Computed properties of Ta2NbIr (Ama2)

The starting structure is a calculated one from the Open Quantum Materials Database.

Method
The DFT code relaxed the cell in r2SCAN, with the DFT code's soft PAW datasets, plane waves to 500 eV, Gaussian smearing of 0.1 eV. A copy was also relaxed with the hybrid HSE06 and PBEsol.

Computing times, on virtual CPUs of a shared AMD EPYC server
Method | k-points | One run
r2SCAN | 7×7×7 | 1.7 min on 1 CPU
PBEsol | 7×7×7 | 56 s on 1 CPU
r2SCAN+D3(BJ)-ATM | 7×7×7 | 66 s on 1 CPU
HSE06 | 6×6×6 | 1.8 min on 4 CPUs
One run is the wall time to compute the 8-atom cell from scratch, at fixed geometry with those k-points, plus any analysis of its bands, orbitals and charges, which differs between methods.

The resistivity is only the part that phonons cause in a perfect, ordered crystal, by the Boltzmann equation with harmonic phonons and no thermal expansion. In tests, half of 74 compounds measured 1.1 to 2 times r2SCAN's value, or 1.2 to 2.1 times PBEsol's, in part from their defects. A quarter measured more, carbides often several times as much, and a few about a third less than was computed. Spin-orbit coupling is left out, and can matter with Ir or Ta: in tests with Ta, W, Re, Ir and Pt, leaving it out put the resistivity 4 to 36% low. The mean over directions is the inverse of the mean conductivity, and is near a polycrystal's value. HSE06 tends to make a metal's bands too wide and its moments too large, so a GGA is often nearer to measurement.

Structure
The crystal is orthorhombic (Ama2). Its primitive cell in extended XYZ format, in Å:
8
Lattice="5.1598 0 0 0 3.6313 3.631 0 -3.6313 3.631" pbc="T T T"
Nb 1.29 -0.909 4.536
Nb 3.87 0.909 4.536
Ta 0 0 7.261
Ta 2.58 0 7.261
Ta 1.29 0.908 2.718
Ta 3.87 -0.908 2.718
Ir 1.29 -1.803 1.812
Ir 3.87 1.803 1.812

Stability
At 0 K, r2SCAN finds no imaginary vibration in a supercell of 64 atoms.

Properties
Property | r2SCAN | HSE06 | PBEsol
Formation energy (eV/atom) | −0.519 | −0.598 | −0.461
Volume per atom (Å³) | 17.01 | 16.89 | 16.71
Resistivity from phonons at 300 K (mean over directions), in μΩ cm | 20.5 | n/a | 29.3
Bulk modulus (GPa) | n/a | n/a | 255

It has no band gap in r2SCAN, and the states at the Fermi level are mainly Ta d and Nb d. It has none in HSE06 either.